Ti2SnSe6 (C2/m)

Ti2SnSe6 was modelled from Ti2TeSe6 (C2/m) by replacing Te by Sn.

Method
r2SCAN+rVV10: meta-GGA DFT (VASP), gave the structure
HSE06: hybrid DFT (VASP), at the r2SCAN+rVV10 geometry
rev-vdW-DF2: plane-wave DFT (VASP), relaxed for itself

Computing times, on virtual CPUs of a shared Intel Xeon server
Method | k-points | One run
r2SCAN+rVV10 (VASP) | 9×5×9 | 4 min on 16 CPUs
rev-vdW-DF2 (VASP) | 9×5×9 | 3.9 min on 8 CPUs
HSE06 (VASP) | 5×3×5 | 26 min on 16 CPUs
One run is the wall time to compute the 9-atom cell from scratch, at fixed geometry with those k-points, plus any analysis of its bands, orbitals and charges, which differs between methods.

The density of states is a broadened average over interpolated bands, and can be 20% or more from the value at the Fermi level itself.

Properties
Property | Method and value
Band gap (eV) | r2SCAN+rVV10 gives 0.16, HSE06 gives 0.54, rev-vdW-DF2 gives 0.00
Formation energy (eV/atom) | r2SCAN+rVV10 gives −0.975, rev-vdW-DF2 gives −0.830
Volume per atom (Å³) | r2SCAN+rVV10 gives 24.35, rev-vdW-DF2 gives 23.94
Density of states at E_F (states/eV per atom) | rev-vdW-DF2 gives 0.34

Structure
The crystal is monoclinic (C2/m). Its primitive cell in POSCAR format:
Ti2SnSe6
1.0
0 3.658 0
-2.2452 0 7.218
8.2128 -1.829 0.2832
Ti Se Sn
2 6 1
Direct
0.3234 0.6666 0.6467
0.6766 0.3334 0.3533
0.1729 0.0957 0.3457
0.8271 0.9043 0.6543
0.1662 0.5692 0.3323
0.8338 0.4308 0.6677
0.4917 0.7401 0.9835
0.5083 0.2599 0.0165
0 0 0